Crystal record: Pd4Co2Si3 (Amm2)

This crystal was modelled from Pd4Ni2Si3 (Amm2; itself made from Pd2Si by substitution) by replacing Ni by Co.

Structure relaxed by PBEsol in a DFT program. Relaxed separately: the machine-learned potential PET-OMat-S and r2SCAN+rVV10.

Computing times, on virtual CPUs of a shared Intel Xeon (Granite Rapids) server
Method | k-points | One run
PBEsol | 9×6×6 | 2.7 min on 4 CPUs
r2SCAN+rVV10 | 9×6×6 | 72 s on 6 CPUs
PET-OMat-S | n/a | under 1 s on 1 CPU
One run is the wall time to compute the 9-atom cell from scratch, at fixed geometry with those k-points, plus any analysis of its bands, orbitals and charges, which differs between methods.

The density of states is a broadened average over interpolated bands, and can be 20% or more from the value at the Fermi level itself. The spins were started parallel, and another order may lie lower.

The crystal is orthorhombic (Amm2). Its primitive cell in POSCAR format:
Pd4Co2Si3
1.0
3.5835 0 0
0 5.1573 3.1211
0 -5.1573 3.1211
Si Co Pd
3 2 4
Direct
0 0.6598 0.3152
0 0.3152 0.6598
0.5 0.0148 0.0148
0 0.255 0.0031
0 0.0031 0.255
0 0.7403 0.7403
0.5 0.6014 0.0143
0.5 0.0143 0.6014
0.5 0.3962 0.3962

At 0 K, PET-OMat-S finds no imaginary vibration in a supercell of 72 atoms.

Formation energy (eV/atom): PBEsol gives −0.615, PET-OMat-S gives −0.565
Spin moment per atom (μB): PBEsol gives 0.08, r2SCAN+rVV10 gives 0.23
Volume per atom (Å³): PBEsol gives 12.82, PET-OMat-S gives 13.30
Bulk modulus (GPa): PET-OMat-S gives 178
Density of states at E_F (states/eV per atom): PBEsol gives 0.60, r2SCAN+rVV10 gives 0.37

It has no band gap in PBEsol, and the states at the Fermi level are mainly Co d and Pd d.